MgGeZn2SO3 (Pmm2)

MgGeZn2SO3 was derived from MgSnZn2O4 (Pmm2; itself made from SnO by substitution) by replacing Sn by Ge, then replacing 25% of the O by S in an ordered pattern.

The geometry is from HSE06 (our DFT code, 420 eV cutoff) under symmetry constraints. Values from r2SCAN (our DFT code), the machine-learned potential MACE-MPA-0 and r2SCAN+rVV10 (our DFT code) follow a separate relaxation.

Computing times, on virtual CPUs of a shared AMD EPYC server
Method | k-points | One run
HSE06 (our DFT code) | 8×4×6 | 2.2 min on 2 CPUs
r2SCAN (our DFT code) | 8×4×6 | 72 s on 1 CPU
r2SCAN+rVV10 (our DFT code) | 8×4×6 | 57 s on 1 CPU
TASK (VASP) | 8×4×6 | not given
DD-r2SCANH (VASP) | 5×2×3 | not given
MACE-MPA-0 | n/a | under 1 s on 1 CPU
One run is the wall time to compute the 8-atom cell from scratch, at fixed geometry with those k-points, plus any analysis of its bands, orbitals and charges, which differs between methods. One run of DD-r2SCANH (VASP) leaves out the run for its permittivity.

The formation energy's elemental references include the S8 molecule.

Orthorhombic, Pmm2 (No. 25), with a = 3.493 Å, b = 7.023 Å, c = 5.440 Å
S 1c (1/2, 0, 0.592)
O 2g (0, 0.220, 0.072), 1d (1/2, 1/2, 0.998)
Mg 1a (0, 0, 0.288)
Zn 2h (1/2, 0.233, 0.887)
Ge 1b (0, 1/2, 0.204)

Mg has 2 O at 1.94 and 2 S at 2.40 Å; Zn has 3 O at 1.97 to 2.02 and 1 S at 2.29 Å; Ge has 4 O at 2.08 to 2.09 Å.

Method | Band gap (eV) | Formation energy (eV/atom) | Volume per atom (Å³)
HSE06 | 3.25 | −1.371 | 16.68
r2SCAN | 2.74 | −1.454 | 16.46
MACE-MPA-0 | n/a | −1.412 | 17.23
r2SCAN+rVV10 | 2.76 | −1.477 | 16.21

In HSE06 the gap is indirect. The hybrid DD-r2SCANH in the program VASP disagrees on the band gap, giving 4.18 eV.

At 0 K, HSE06 finds no imaginary vibration at the zone centre, though MACE-MPA-0 finds almost no stiffness against one strain.